Orthorhombic Hf3Ge4Si2 from first principles

This crystal was derived from Ta3Ge4Si2 (C222; itself made from TaGe2 by substitution) by replacing Ta by Hf.

Method
PBEsol: plane-wave DFT (GPAW), gave the structure
PET-OMat-S: machine-learned potential, relaxed for itself

Computing times, on virtual CPUs of a shared server
Method | k-points | One run
PBEsol (GPAW) | 8×8×5 | 2.9 min on 2 CPUs
SCAN (VASP) | 8×8×5 | not given
PET-OMat-S | n/a | under 1 s on 1 CPU
One run is the wall time to compute the 9-atom cell from scratch, at fixed geometry with those k-points, plus any analysis of its bands, orbitals and charges, which differs between methods.

The density of states is a broadened average over interpolated bands, and can be 20% or more from the value at the Fermi level itself.

Properties
Property | Method and value
Formation energy (eV/atom) | PBEsol gives −0.547, PET-OMat-S gives −0.417
Volume per atom (Å³) | PBEsol gives 16.82, PET-OMat-S gives 17.41
Bulk modulus (GPa) | PET-OMat-S gives 120
Density of states within 0.4 eV of E_F (states/eV per atom) | PBEsol gives 0.36

It has no band gap in PBEsol, and the states at the Fermi level are mainly Hf d.

Stability
At 0 K, PET-OMat-S finds no imaginary vibration in a supercell of 72 atoms.

Structure
The crystal is orthorhombic (C222). Its primitive cell in JSON:
{"lattice_angstrom": [[2.511, -4.3413, 0.0], [2.511, 4.3413, 0.0], [0.0, 0.0, 6.943]], "species": ["Si", "Si", "Ge", "Ge", "Ge", "Ge", "Hf", "Hf", "Hf"], "fractional": [[0.838, 0.162, 0.0], [0.162, 0.838, 0.0], [0.1591, 0.3268, 0.6692], [0.3268, 0.1591, 0.3308], [0.6732, 0.8409, 0.3308], [0.8409, 0.6732, 0.6692], [0.5, 0.0, 0.6702], [0.5, 0.5, 0.0], [0.0, 0.5, 0.3298]]}